Relaxed structures from a DFT study of P on O's site in LiTaO3 (R3c)

They can include metastable forms and reference structures, such as a clean host or a free molecule. Learned potentials proposed many of the starting structures, and made any amorphous part.

A periodic cell (Li38O113PTa38, charge +7), relaxed in r2SCAN:
190
Lattice="7.706 10.3812 4.6005 12.8434 -1.483 -4.6005 -5.1374 11.8642 -4.6005" pbc="T T T"
O 8.27 9.105 -7.593
O 8.062 12.099 -7.111
Li 4.936 8.679 -6.732
P 6.875 12.766 -6.374
Ta 10.224 6.096 -6.235
Ta 2.631 10.352 -6.228
Ta 10.212 14.763 -6.206
Ta 7.895 10.142 -6.097
Li 10.321 3.116 -5.65
O 6.898 14.056 -5.513
O 6.551 11.627 -5.399
O 9.252 4.66 -5.267
O 4.256 10.075 -5.259
O 2.025 11.922 -5.271
O 11.848 5.73 -5.178
O 6.783 5.761 -5.23
O 4.5 7.44 -5.204
O 9.569 7.523 -5.184
O 6.756 8.997 -5.221
O 1.566 9.088 -5.222
O -0.943 10.205 -5.173
O 12.195 11.939 -5.249
O 4.182 13.514 -5.211
O 11.897 14.629 -5.24
O 9.586 16.31 -5.227
O 11.799 17.935 -5.25
O 11.858 0.153 -5.076
O 12.21 2.912 -5.142
O 11.847 9.066 -5.144
O 9.381 10.28 -5.086
O 9.297 13.462 -5.082
Li 2.566 7.41 -4.585
Li 12.838 7.433 -4.571
Li 0.16 11.789 -4.628
Li 12.769 16.312 -4.636
Li 7.698 7.406 -4.465
Li 4.884 11.787 -4.462
Li 10.358 11.876 -4.49
Ta -2.306 13.385 -4.14
Ta 7.723 4.518 -4.049
Ta 12.792 4.489 -3.97
Ta 15.302 17.79 -4.005
Ta 0.058 8.914 -3.889
Ta 2.532 13.364 -3.893
Ta 12.774 13.412 -3.94
Ta 10.21 17.738 -3.895
Li 13.11 1.674 -3.83
Ta 5.109 8.861 -3.83
Ta 10.315 8.856 -3.817
Ta 7.876 13.422 -3.652
Li -2.589 10.398 -3.317
O 6.07 4.297 -2.96
O 16.009 10.452 -2.954
O 13.752 12.004 -2.957
O 0.907 13.127 -2.954
O 8.795 -0.261 -2.943
O 5.813 1.551 -2.93
O 3.588 3.139 -2.903
O 8.618 3.068 -2.944
O 13.824 3.151 -2.905
O 8.369 5.94 -2.916
O 3.211 5.988 -2.899
O 11.276 7.537 -2.889
O 1.004 7.579 -2.912
O 6.161 7.565 -2.924
O -1.641 8.704 -2.933
O 3.486 8.707 -2.883
O 8.641 8.665 -2.888
O 13.738 8.664 -2.915
O 5.784 10.421 -2.929
O 10.911 10.42 -2.873
O 0.613 10.463 -2.931
O 3.583 12.041 -2.932
O -1.677 12.053 -2.896
O 11.174 13.128 -2.914
O 6.121 13.173 -2.942
O 16.318 13.157 -2.94
O -1.988 14.835 -2.919
O 3.214 14.875 -2.894
O 13.483 14.885 -2.932
O 6.151 16.425 -2.895
O 1.008 16.473 -2.921
O 11.278 16.459 -2.924
O 16.395 16.587 -2.926
O 3.515 17.588 -2.903
O 13.739 17.63 -2.909
O 10.901 19.289 -2.95
O 10.97 1.294 -2.824
O 13.438 5.909 -2.849
O 8.67 11.96 -2.846
O 8.473 14.876 -2.763
O 8.636 17.621 -2.836
O 11.288 4.147 -2.716
Li -0.011 5.964 -2.38
Li 15.425 14.876 -2.412
Li 7.683 1.357 -2.275
Li 15.384 5.895 -2.307
Li 5.135 5.992 -2.276
Li 7.7 10.302 -2.284
Li 12.799 10.333 -2.309
Li 2.517 10.433 -2.272
Li -0.015 14.815 -2.275
Li 5.153 14.817 -2.308
Li 7.755 19.326 -2.269
Li 10.3 5.969 -2.208
Li 10.354 14.832 -2.191
Ta 5.261 3.081 -1.705
Ta 9.981 3.071 -1.686
Ta 17.919 7.315 -1.687
Ta 15.231 11.909 -1.746
Ta 7.74 7.349 -1.574
Ta 2.553 7.417 -1.568
Ta 12.845 7.434 -1.556
Ta -0.087 11.848 -1.58
Ta 5.137 11.865 -1.63
Ta 2.552 16.287 -1.627
Ta 12.821 16.309 -1.619
Ta 5.172 20.783 -1.631
Ta 10.325 11.847 -1.534
Ta 7.696 16.401 -1.546
Li 12.832 4.507 -1.124
O 4.284 1.608 -0.653
O 17.254 8.924 -0.662
O 1.605 11.641 -0.651
O 17.005 11.855 -0.694
O 14.728 13.422 -0.665
O 1.936 0.043 -0.557
O 6.825 2.791 -0.631
O 4.483 4.466 -0.614
O 9.588 4.487 -0.579
O 1.525 6.095 -0.61
O 6.684 6.08 -0.62
O 11.809 6.087 -0.626
O 4.194 7.187 -0.609
O 9.355 7.177 -0.58
O 14.474 7.17 -0.609
O 1.909 8.948 -0.62
O 7.059 8.921 -0.629
O 12.213 8.96 -0.606
O 9.295 10.542 -0.567
O 4.155 10.602 -0.577
O 14.449 10.551 -0.624
O 6.759 11.669 -0.573
O 11.955 11.673 -0.595
O 4.519 13.391 -0.621
O 9.649 13.373 -0.574
O 1.56 15.014 -0.609
O 6.702 15.019 -0.592
O 11.827 14.992 -0.623
O 9.325 16.117 -0.55
O 4.203 16.161 -0.601
O 1.907 17.873 -0.633
O 7.024 17.878 -0.586
O 1.576 20.598 -0.629
O 1.562 2.714 -0.526
O 4.145 19.55 -0.534
Li 7.71 13.376 -0.171
Li 5.095 8.88 -0.061
Li 2.554 13.331 -0.141
Li 2.557 4.489 -0.007
Li 15.343 8.806 0.029
Li 10.3 8.887 -0.025
Li 12.841 13.362 -0.023
Li 5.105 17.882 -0.005
Li 7.676 4.503 0.092
Ta 17.747 10.482 0.235
Ta 7.674 10.303 0.642
Ta 5.105 14.915 0.638
Ta 5.088 5.886 0.698
Ta 2.508 10.398 0.687
Ta 12.9 10.39 0.713
Ta 10.311 14.856 0.711
Ta 10.333 5.924 0.774
Li 5.093 11.843 1.362
O 3.548 9.064 1.646
O 3.479 5.674 1.692
O 5.771 7.443 1.664
O 10.949 7.456 1.721
O 8.69 9.071 1.733
O 13.906 9.079 1.668
O 6.071 10.17 1.694
O 11.231 10.178 1.679
O 6.077 13.522 1.721
O 8.627 14.601 1.712
O 8.327 11.831 1.756
O 5.734 16.321 1.779
Li 10.293 11.865 1.936
Li 7.703 7.394 2.181
Ta 7.679 13.325 2.823
Li 7.713 10.381 3.713

A periodic cell (Li16O47PTa16, charge +7), relaxed in HSE06:
80
Lattice="5.1374 -8.8982 0 -5.1374 -8.8982 0 -5.1374 -2.9661 -9.201" pbc="T T T"
Li -2.597 -16.369 -9.141
Ta -2.576 -10.354 -9.126
Ta -5.032 -14.824 -8.499
Ta -7.67 -10.377 -8.451
Ta -5.234 -5.978 -8.458
Li -4.992 -17.796 -7.922
Li -7.678 -13.259 -7.898
O -4.113 -16.15 -7.48
O -6.766 -14.95 -7.499
O -6.562 -11.652 -7.483
O -7.069 -8.855 -7.471
O -1.771 -8.916 -7.516
O -4.517 -4.394 -7.473
O -4.209 -19.545 -7.437
O -1.647 -15.055 -7.413
O -4.482 -13.313 -7.446
O -4.109 -7.206 -7.421
O -2.975 -10.951 -7.233
Li -5.262 -8.734 -6.752
Li -2.64 -13.502 -6.678
P -2.254 -9.854 -6.395
Ta -2.623 -16.393 -6.175
Ta 0.251 -12.008 -6.156
Ta -2.529 -7.036 -6.202
Ta -5.224 -12.068 -6.05
O -1.118 -10.435 -5.547
O -3.237 -9.04 -5.542
O -1.035 -13.094 -5.252
O -5.606 -10.348 -5.258
O -6.056 -7.735 -5.183
O -3.621 -17.634 -5.113
O -3.136 -14.88 -5.095
O -6.161 -13.296 -5.081
O -3.57 -12.173 -5.069
O -1.04 -7.593 -5.13
O -3.331 -5.824 -5.085
O -3.446 -3.106 -5.056
Li -0.142 -14.881 -4.707
Li -2.564 -19.216 -4.638
Li -5.062 -14.872 -4.559
Li -2.724 -10.632 -4.137
Ta -2.579 -13.384 -3.826
Ta -5.231 -8.95 -3.813
Ta -0.03 -8.792 -3.819
Ta -2.579 -4.457 -3.783
Li -2.599 -16.293 -3.261
O -1.664 -18.013 -2.884
O -1.526 -14.711 -2.887
O -4.217 -13.62 -2.851
O -4.135 -10.21 -2.859
O 0.977 -10.194 -2.916
O -1.658 -9.2 -2.914
O -4.47 -7.423 -2.93
O 0.597 -7.364 -2.857
O -1.885 -2.928 -2.856
O 0.922 -13.484 -2.811
O -1.94 -11.871 -2.839
O -1.652 -5.798 -2.805
Li -5.068 -11.875 -2.293
Li -0.044 -11.789 -2.308
Li -2.599 -7.528 -2.293
Ta 0.067 -14.787 -1.676
Ta 2.542 -10.482 -1.631
Ta -2.565 -10.433 -1.554
Ta -0.135 -5.876 -1.585
O -0.874 -16.281 -0.584
O 1.55 -11.737 -0.612
O 1.777 -8.882 -0.636
O 1.605 -5.979 -0.557
O -0.692 -4.38 -0.558
O -0.596 -13.448 -0.467
O -3.629 -11.643 -0.531
O -0.946 -10.684 -0.547
O -3.082 -8.921 -0.493
O -0.952 -7.231 -0.527
O -3.542 -6.217 -0.523
O -1.04 -1.653 -0.501
Li -4.989 -9.019 -0.404
Li -2.553 -13.201 -0.098
Li -0.16 -8.98 -0.126

A periodic cell (Li16O47PTa16, charge +6, net moment 1 μB), relaxed in HSE06:
80
Lattice="5.1374 -8.8982 0 -5.1374 -8.8982 0 -5.1374 -2.9661 -9.201" pbc="T T T"
Li -5.13 -11.86 -9.199
Ta -7.645 -10.319 -8.526
Ta -2.647 -10.348 -8.502
Ta -5.127 -6.044 -8.533
Ta -5.142 -14.802 -8.381
O -4.329 -4.453 -7.56
O -4.239 -19.376 -7.486
O -1.544 -15.02 -7.455
O -1.646 -11.748 -7.46
O -6.749 -11.617 -7.47
O -4.25 -10.588 -7.499
O -1.969 -8.911 -7.463
O -7.065 -8.806 -7.511
O -4.096 -7.266 -7.511
O -4.108 -16.074 -7.41
O -6.722 -15.077 -7.365
O -4.559 -13.302 -7.376
Li -5.171 -17.665 -7.141
Li -7.544 -13.37 -7.02
Li -2.652 -13.423 -7.011
Li -5.139 -8.881 -6.866
Ta 0.047 -11.932 -6.684
Ta -2.52 -16.371 -6.179
Ta -5.13 -11.749 -6.166
Ta -2.651 -7.445 -6.154
Li -5.15 -14.812 -5.41
O -3.581 -17.626 -5.15
O -3.121 -14.723 -5.232
O -6.248 -13.113 -5.224
O -5.805 -10.297 -5.163
O -3.615 -8.735 -5.167
O -0.932 -7.757 -5.207
O -6.066 -7.619 -5.165
O -0.81 -12.988 -5.071
O -3.548 -12.037 -5.109
O 1.352 -11.963 -5.064
O -3.209 -5.909 -5.125
Li -2.567 -19.266 -4.591
Li -5.138 -5.996 -4.568
Li -2.751 -10.333 -4.458
P 0.011 -11.945 -3.992
Ta -2.675 -13.419 -3.91
Ta -5.175 -8.874 -3.853
Ta 0.011 -8.732 -3.866
Ta -2.446 -4.484 -3.904
O 0.665 -10.587 -3.192
O 0.715 -13.131 -3.076
O -1.477 -11.846 -3.128
O -1.617 -9.151 -2.955
O -1.672 -18.047 -2.859
O -1.582 -14.611 -2.888
O -4.093 -10.165 -2.875
O -4.566 -7.312 -2.877
O -1.982 -2.923 -2.891
O -4.189 -13.521 -2.83
O 0.672 -7.403 -2.808
O -1.609 -5.752 -2.841
Li -5.088 -11.81 -2.353
Li -2.637 -7.399 -2.338
Li 2.6 -7.444 -2.268
Li -0.01 -11.816 -1.701
Ta -0.003 -5.906 -1.565
Ta -0.096 -14.821 -1.526
Ta 2.648 -10.434 -1.505
Ta -2.54 -10.308 -1.539
Li -5.119 -8.866 -0.769
O -3.544 -11.691 -0.673
O -1.031 -16.123 -0.589
O 1.93 -8.876 -0.625
O -3.182 -8.836 -0.609
O -1.006 -7.223 -0.59
O -3.54 -6.114 -0.631
O 1.613 -6.136 -0.567
O -0.667 -4.402 -0.587
O -0.908 -1.682 -0.57
O -0.625 -13.277 -0.535
O 1.546 -11.659 -0.547
O -0.94 -10.585 -0.532
Li -2.55 -13.323 -0.001
Li 2.506 -13.335 -0.005

A periodic cell (Li16O47PTa16, charge +5), relaxed in HSE06:
80
Lattice="5.1374 -8.8982 0 -5.1374 -8.8982 0 -5.1374 -2.9661 -9.201" pbc="T T T"
Li -5.145 -11.86 -8.642
Ta -5.162 -6.01 -8.603
Ta -5.113 -14.8 -8.484
Ta -7.682 -10.407 -8.482
Ta -2.618 -10.379 -8.486
Li -5.135 -17.783 -8.105
O -4.116 -16.123 -7.563
O -6.772 -15.088 -7.569
O -1.943 -8.878 -7.552
O -7.097 -8.842 -7.558
O -4.201 -19.49 -7.512
O -1.613 -14.95 -7.478
O -4.541 -13.297 -7.465
O -6.691 -11.67 -7.459
O -1.52 -11.655 -7.518
O -4.197 -10.633 -7.464
O -4.199 -7.291 -7.496
O -4.386 -4.515 -7.494
Li -7.542 -13.406 -6.889
Li -2.609 -13.231 -6.885
Li -5.21 -8.99 -6.884
Ta 0.127 -12.073 -6.403
Ta -2.505 -16.17 -6.306
Ta -2.71 -7.437 -6.301
Ta -5.148 -11.867 -6.072
O -0.804 -7.762 -5.366
O -3.662 -17.667 -5.3
P -0.017 -9.063 -5.283
O -3.193 -14.788 -5.216
O -6.134 -13.201 -5.165
O -1.01 -13.069 -5.228
O -5.799 -10.336 -5.163
O -3.565 -8.72 -5.205
O -6.124 -7.657 -5.22
O -3.128 -5.923 -5.231
O -3.542 -3.164 -5.196
O -3.504 -12.041 -5.146
Li 0.002 -14.825 -4.583
Li 0.038 -6.024 -4.575
Li 2.512 -10.397 -4.545
Li -2.7 -10.328 -4.421
Ta -2.519 -13.311 -3.911
Ta -5.197 -8.866 -3.902
Ta -2.577 -4.49 -3.901
O -1.554 -14.647 -2.951
O -1.634 -18.014 -2.864
O -4.194 -13.563 -2.889
O 0.928 -13.583 -2.945
O -1.946 -11.808 -2.885
O -4.138 -10.195 -2.894
O 0.994 -10.25 -2.855
O -1.67 -9.118 -2.863
O -4.517 -7.364 -2.943
O -1.568 -5.755 -2.881
O -1.937 -2.926 -2.901
O 0.652 -7.36 -2.835
Li -5.133 -11.86 -2.628
Li -2.505 -16.276 -2.368
Li -0.005 -11.952 -2.372
Li -2.635 -7.377 -2.38
Ta -0.012 -8.913 -2.012
Ta -0.012 -14.834 -1.661
Ta 2.654 -10.481 -1.591
Ta -2.704 -10.414 -1.575
Ta 0.044 -5.829 -1.623
O -0.841 -10.376 -0.704
O 1.69 -8.887 -0.707
O -0.891 -7.45 -0.706
O -1.059 -16.097 -0.624
O -0.571 -13.301 -0.614
O -3.564 -11.782 -0.58
O 1.599 -11.683 -0.584
O -3.222 -8.902 -0.567
O -3.553 -6.213 -0.591
O 1.588 -6.124 -0.562
O -0.738 -4.423 -0.562
O -0.89 -1.654 -0.551
Li -0.025 -17.699 -0.197
Li -2.473 -13.387 -0.07
Li 2.453 -13.422 -0.082

A periodic cell (Li16O47PTa16, charge +4, net moment 1 μB), relaxed in HSE06:
80
Lattice="5.1374 -8.8982 0 -5.1374 -8.8982 0 -5.1374 -2.9661 -9.201" pbc="T T T"
Li -5.137 -11.866 -8.751
Ta -5.162 -6.011 -8.553
Ta -5.111 -14.801 -8.499
Ta -7.677 -10.414 -8.507
Ta -2.624 -10.373 -8.509
Li -5.143 -17.785 -7.882
O -4.126 -16.118 -7.567
O -6.77 -15.071 -7.583
O -1.966 -8.871 -7.579
O -7.084 -8.844 -7.586
O -4.185 -19.493 -7.541
O -1.624 -14.989 -7.479
O -4.533 -13.286 -7.504
O -6.683 -11.682 -7.501
O -1.526 -11.64 -7.53
O -4.211 -10.629 -7.505
O -4.17 -7.274 -7.489
O -4.419 -4.481 -7.48
Li -7.57 -13.401 -6.89
Li -2.599 -13.264 -6.885
Li -5.185 -8.966 -6.88
Ta 0.117 -12.022 -6.375
Ta -2.534 -16.224 -6.274
Ta -2.658 -7.437 -6.262
Ta -5.148 -11.865 -6.109
O -0.831 -7.752 -5.384
O -3.652 -17.657 -5.312
O -3.186 -14.782 -5.231
O -6.141 -13.195 -5.199
O -1.01 -13.045 -5.225
O -3.507 -12.048 -5.179
O -5.793 -10.332 -5.197
O -3.568 -8.724 -5.213
O -6.124 -7.663 -5.223
O -3.132 -5.913 -5.234
O -3.53 -3.148 -5.198
P -0.027 -9.05 -5.002
Li 0.005 -14.824 -4.589
Li 0.029 -6.027 -4.575
Li 2.526 -10.375 -4.531
Li -2.71 -10.349 -4.421
Ta -2.542 -13.313 -3.909
Ta -5.191 -8.886 -3.896
Ta -2.564 -4.468 -3.897
O -1.549 -14.631 -2.955
O -1.643 -18.032 -2.89
O -4.199 -13.554 -2.896
O 0.94 -13.59 -2.949
O -1.961 -11.792 -2.912
O -4.16 -10.215 -2.893
O -4.534 -7.369 -2.947
O 0.707 -7.32 -2.86
O -1.556 -5.755 -2.907
O -1.906 -2.94 -2.888
O 1.033 -10.368 -2.828
O -1.785 -9.075 -2.836
Li -5.128 -11.869 -2.489
Li -2.485 -16.284 -2.359
Li -0.034 -11.983 -2.354
Li -2.65 -7.347 -2.359
Ta -0.016 -8.935 -2.215
Ta -0.008 -14.835 -1.646
Ta 2.651 -10.482 -1.567
Ta -2.7 -10.411 -1.561
Ta 0.033 -5.845 -1.617
O -0.828 -10.389 -0.778
O 1.693 -8.874 -0.776
O -0.896 -7.456 -0.778
O -1.06 -16.111 -0.645
O -0.578 -13.285 -0.64
O -3.573 -11.777 -0.578
O 1.632 -11.7 -0.551
O -3.525 -6.211 -0.627
O 1.592 -6.111 -0.572
O -0.714 -4.413 -0.572
O -3.244 -8.914 -0.546
O -0.88 -1.656 -0.542
Li -0.027 -17.71 -0.12
Li -2.491 -13.379 -0.022
Li 2.485 -13.421 -0.03

A periodic cell (Li16O47PTa16, charge +3), relaxed in HSE06:
80
Lattice="5.1374 -8.8982 0 -5.1374 -8.8982 0 -5.1374 -2.9661 -9.201" pbc="T T T"
Li -7.65 -16.335 -9.198
Li -5.136 -11.869 -8.826
Ta -5.112 -14.803 -8.509
Ta -7.672 -10.41 -8.526
Ta -2.626 -10.375 -8.524
Ta -5.159 -5.978 -8.496
Li -5.151 -17.78 -7.789
O -4.176 -19.48 -7.564
O -4.135 -16.116 -7.562
O -6.762 -15.062 -7.572
O -1.981 -8.865 -7.599
O -7.071 -8.842 -7.595
O -1.629 -15.015 -7.468
O -4.527 -13.281 -7.528
O -6.683 -11.688 -7.524
O -1.541 -11.628 -7.528
O -4.221 -10.627 -7.53
O -4.152 -7.254 -7.481
O -4.465 -4.423 -7.468
Li -7.619 -13.391 -6.893
Li -2.585 -13.29 -6.886
Li -5.164 -8.943 -6.886
Ta 0.094 -11.932 -6.321
Ta -2.562 -16.277 -6.244
Ta -2.617 -7.446 -6.238
Ta -5.153 -11.868 -6.131
O -0.856 -7.823 -5.393
O -3.644 -17.672 -5.316
O -3.183 -14.78 -5.238
O -6.137 -13.201 -5.216
O -1.01 -13.01 -5.21
O -3.514 -12.05 -5.197
O -5.794 -10.338 -5.212
O -3.582 -8.731 -5.225
O -6.126 -7.665 -5.218
O -3.131 -5.915 -5.23
O -3.512 -3.147 -5.205
P -0.033 -9.141 -4.914
Li 0.026 -6.08 -4.575
Li -5.133 -5.916 -4.613
Li 2.531 -10.374 -4.513
Li -2.708 -10.354 -4.427
Ta -2.566 -13.317 -3.908
Ta -5.182 -8.899 -3.897
Ta -2.552 -4.463 -3.898
O -1.549 -14.624 -2.959
O 0.947 -13.59 -2.952
O -1.644 -18.041 -2.906
O -4.205 -13.536 -2.894
O -1.973 -11.793 -2.92
O -4.17 -10.225 -2.894
O -4.535 -7.375 -2.947
O 0.738 -7.283 -2.865
O -1.551 -5.758 -2.917
O -1.887 -2.949 -2.886
O 1.057 -10.427 -2.831
O -1.828 -9.065 -2.844
Li -2.478 -16.289 -2.357
Li -0.047 -11.989 -2.352
Li -5.126 -11.868 -2.417
Ta -0.009 -8.936 -2.364
Li -2.646 -7.343 -2.356
Ta -0.006 -14.835 -1.646
Ta 2.648 -10.476 -1.559
Ta -2.686 -10.412 -1.556
Ta 0.022 -5.841 -1.6
O -0.828 -10.424 -0.807
O 1.731 -8.864 -0.797
O -0.925 -7.42 -0.795
O -1.052 -16.115 -0.654
O -0.585 -13.286 -0.645
O -3.574 -11.757 -0.562
O -3.519 -6.194 -0.639
O 1.592 -6.101 -0.572
O -0.69 -4.39 -0.569
O 1.647 -11.706 -0.536
O -3.247 -8.912 -0.546
O -0.879 -1.655 -0.541
Li -0.021 -17.724 -0.07
Li 2.517 -13.407 0.001

A periodic cell (Li16O47PTa16, charge +2, net moment 1 μB), relaxed in HSE06:
80
Lattice="5.1374 -8.8982 0 -5.1374 -8.8982 0 -5.1374 -2.9661 -9.201" pbc="T T T"
Li -2.6 -16.302 -9.165
Li -5.222 -11.909 -9.172
Ta -2.599 -10.603 -8.564
Ta -5.121 -14.82 -8.474
Ta -7.664 -10.384 -8.481
Ta -5.142 -6.058 -8.507
Li -4.995 -17.823 -7.997
O -1.539 -11.885 -7.676
O -4.343 -4.493 -7.65
O -4.168 -19.59 -7.572
O -4.077 -16.14 -7.549
O -6.752 -15.171 -7.483
O -1.579 -15.062 -7.479
O -4.528 -13.318 -7.482
O -6.652 -11.702 -7.533
O -4.149 -10.597 -7.454
O -7.069 -8.878 -7.464
O -4.05 -7.301 -7.532
Li -7.544 -13.39 -7.01
O -1.61 -9.215 -7.031
Li -2.591 -13.416 -6.861
Li -5.094 -8.898 -6.858
Ta 0.132 -12.157 -6.349
Ta -2.607 -16.34 -6.158
Ta -5.154 -11.838 -6.162
Ta -2.583 -7.32 -6.054
P -1.03 -10.048 -5.754
O -3.181 -14.76 -5.22
O -6.19 -13.161 -5.217
O -0.99 -13.176 -5.233
O -3.535 -12.09 -5.181
O -5.783 -10.33 -5.181
O -3.604 -8.682 -5.172
O -6.098 -7.621 -5.172
O -3.296 -5.841 -5.18
O -3.539 -3.148 -5.189
O -3.603 -17.578 -5.14
O -1.008 -7.417 -5.014
Li -5.1 -14.721 -4.578
Li 2.481 -10.355 -4.643
Li -0.073 -14.84 -4.54
Li -2.924 -10.42 -4.331
Ta -2.581 -13.322 -3.883
Ta -5.191 -8.86 -3.867
Ta -2.551 -4.449 -3.853
Ta -0.005 -8.755 -3.776
O -1.936 -11.761 -2.969
O 0.963 -10.18 -2.95
O -1.658 -17.971 -2.85
O -1.55 -14.624 -2.909
O -4.181 -13.536 -2.874
O 0.94 -13.522 -2.868
O -4.154 -10.169 -2.893
O -4.517 -7.353 -2.877
O 0.722 -7.264 -2.867
O -1.561 -5.706 -2.856
O -1.929 -2.894 -2.928
O -1.607 -9.079 -2.831
Li -2.516 -16.261 -2.348
Li -5.105 -11.835 -2.28
Li -0.015 -11.807 -2.333
Li -2.566 -7.42 -2.261
Ta 0.007 -14.796 -1.618
Ta -2.586 -10.384 -1.559
Ta 2.588 -10.444 -1.624
Ta 0.059 -5.928 -1.531
O -3.597 -11.729 -0.672
O 1.532 -11.685 -0.632
O -0.97 -10.637 -0.565
O 1.863 -8.883 -0.619
O -3.175 -8.844 -0.63
O -0.987 -7.237 -0.616
O -0.663 -4.414 -0.599
O -0.963 -1.747 -0.621
O -1.013 -16.068 -0.529
O -0.639 -13.355 -0.528
O -3.554 -6.131 -0.521
O 1.654 -6.126 -0.494
Li -5.113 -8.915 -0.099
Li -2.573 -13.277 -0.046

A periodic cell (Li16O47PTa16, charge +1), relaxed in HSE06:
80
Lattice="5.1374 -8.8982 0 -5.1374 -8.8982 0 -5.1374 -2.9661 -9.201" pbc="T T T"
Li -2.571 -16.305 -9.167
Li -5.19 -11.902 -9.177
Ta -5.121 -14.839 -8.489
Ta -2.57 -10.566 -8.534
Ta -7.671 -10.371 -8.493
Ta -5.117 -6.03 -8.527
O -1.526 -11.89 -7.713
O -4.148 -19.572 -7.562
O -4.061 -16.125 -7.555
O -4.049 -7.291 -7.555
O -4.394 -4.455 -7.637
O -6.756 -15.179 -7.527
O -1.579 -15.045 -7.51
O -4.534 -13.322 -7.515
O -6.668 -11.705 -7.545
O -4.151 -10.619 -7.471
O -7.052 -8.865 -7.49
Li -4.82 -17.818 -7.032
Li -7.592 -13.394 -6.953
O -1.67 -9.218 -7.037
Li -2.594 -13.386 -6.868
Li -5.084 -8.913 -6.865
Ta 0.103 -12.083 -6.305
Ta -2.548 -16.294 -6.17
Ta -5.175 -11.86 -6.179
Ta -2.569 -7.361 -6.091
P -1.234 -10.148 -5.643
O -3.585 -17.564 -5.223
O -3.172 -14.765 -5.219
O -6.2 -13.182 -5.24
O -0.973 -13.203 -5.222
O -3.584 -12.172 -5.19
O -5.761 -10.334 -5.196
O -3.649 -8.649 -5.188
O -6.073 -7.593 -5.178
O -3.259 -5.853 -5.21
O -3.524 -3.156 -5.192
O -0.973 -7.433 -5.082
Li -5.093 -14.738 -4.557
Li 2.494 -10.352 -4.632
Li -0.02 -14.821 -4.501
Li -3.062 -10.513 -4.404
Ta -2.553 -13.338 -3.874
Ta -5.185 -8.844 -3.86
Ta -2.557 -4.458 -3.857
Ta -0.02 -8.806 -3.843
O -1.944 -11.761 -2.971
O 0.967 -10.197 -2.988
O -1.679 -17.972 -2.893
O -1.543 -14.637 -2.901
O 0.942 -13.551 -2.896
O -4.165 -13.54 -2.873
O -4.152 -10.16 -2.9
O -4.515 -7.352 -2.881
O 0.705 -7.274 -2.918
O -1.548 -5.713 -2.87
O -1.93 -2.898 -2.939
O -1.577 -9.03 -2.785
Li -2.529 -16.269 -2.308
Li -5.106 -11.844 -2.275
Li -0.013 -11.843 -2.314
Li -2.562 -7.383 -2.244
Ta 0.013 -14.812 -1.559
Ta 2.583 -10.428 -1.629
Ta -2.559 -10.35 -1.58
Ta 0.073 -5.951 -1.557
O -3.582 -11.695 -0.667
O 1.54 -11.687 -0.651
O -0.957 -1.743 -0.652
O -1.012 -16.103 -0.578
O -0.643 -13.303 -0.61
O -0.955 -10.621 -0.586
O 1.892 -8.871 -0.627
O -3.188 -8.835 -0.629
O -0.962 -7.24 -0.612
O -3.487 -6.129 -0.592
O -0.628 -4.413 -0.619
O 1.675 -6.131 -0.517
Li -2.568 -13.256 -0.064
Li -5.119 -8.925 -0.04

A periodic cell (Li16O47PTa16, net moment 1 μB), relaxed in HSE06:
80
Lattice="5.1374 -8.8982 0 -5.1374 -8.8982 0 -5.1374 -2.9661 -9.201" pbc="T T T"
Li -2.571 -16.307 -9.17
Li -2.552 -7.415 -9.14
Ta -5.138 -14.833 -8.489
Ta -7.693 -10.381 -8.489
Ta -2.529 -10.436 -8.454
Ta -5.129 -6.019 -8.525
O -1.512 -11.821 -7.674
O -4.395 -4.456 -7.653
O -4.169 -19.545 -7.536
O -4.107 -16.148 -7.532
O -6.759 -15.086 -7.518
O -1.608 -15.053 -7.524
O -4.511 -13.314 -7.531
O -6.686 -11.71 -7.533
O -4.165 -10.622 -7.486
O -7.063 -8.868 -7.494
O -1.889 -8.889 -7.485
O -4.097 -7.259 -7.541
Li -5.019 -17.824 -7.045
Li -7.626 -13.417 -6.9
Li -2.579 -13.365 -6.891
Li -5.094 -8.902 -6.858
Ta 0.116 -12.092 -6.284
Ta -2.583 -16.316 -6.178
Ta -5.172 -11.881 -6.202
Ta -2.528 -7.43 -6.134
P -1.115 -10.321 -5.296
O -3.568 -17.588 -5.182
O -3.186 -14.785 -5.219
O -0.962 -13.262 -5.246
O -6.163 -13.192 -5.228
O -3.561 -12.189 -5.226
O -5.725 -10.349 -5.195
O -3.656 -8.651 -5.215
O -6.084 -7.607 -5.195
O -3.207 -5.873 -5.235
O -3.471 -3.193 -5.226
O -0.94 -7.506 -5.121
Li -5.1 -14.773 -4.556
Li 2.521 -10.391 -4.582
Li -5.107 -5.953 -4.558
Li -3.189 -10.481 -4.526
Ta -2.559 -13.351 -3.882
Ta -5.197 -8.829 -3.865
Ta -2.548 -4.469 -3.865
Ta 0.033 -8.817 -3.771
O -1.666 -17.981 -2.902
O -1.55 -14.645 -2.903
O 0.941 -13.554 -2.914
O -4.176 -13.52 -2.895
O -1.945 -11.791 -2.949
O 1.006 -10.194 -2.909
O -4.127 -10.144 -2.918
O -4.497 -7.342 -2.908
O 0.732 -7.233 -2.914
O -1.547 -5.743 -2.887
O -1.944 -2.905 -2.938
O -1.534 -9 -2.719
Li -5.13 -11.829 -2.28
Li 0.001 -11.848 -2.332
Li -2.563 -7.382 -2.243
Li 2.605 -7.382 -2.211
Ta 0.006 -14.815 -1.574
Ta -2.559 -10.367 -1.584
Ta 2.578 -10.392 -1.568
Ta 0.057 -5.935 -1.56
O -3.568 -11.703 -0.663
O -0.922 -1.72 -0.654
O -0.999 -16.127 -0.627
O -0.629 -13.302 -0.613
O 1.569 -11.696 -0.616
O -0.936 -10.62 -0.598
O -3.193 -8.848 -0.614
O 1.93 -8.847 -0.633
O -0.97 -7.22 -0.596
O -3.493 -6.14 -0.599
O 1.657 -6.141 -0.568
O -0.643 -4.391 -0.642
Li -5.135 -8.921 -0.018
Li 0.004 -8.909 0
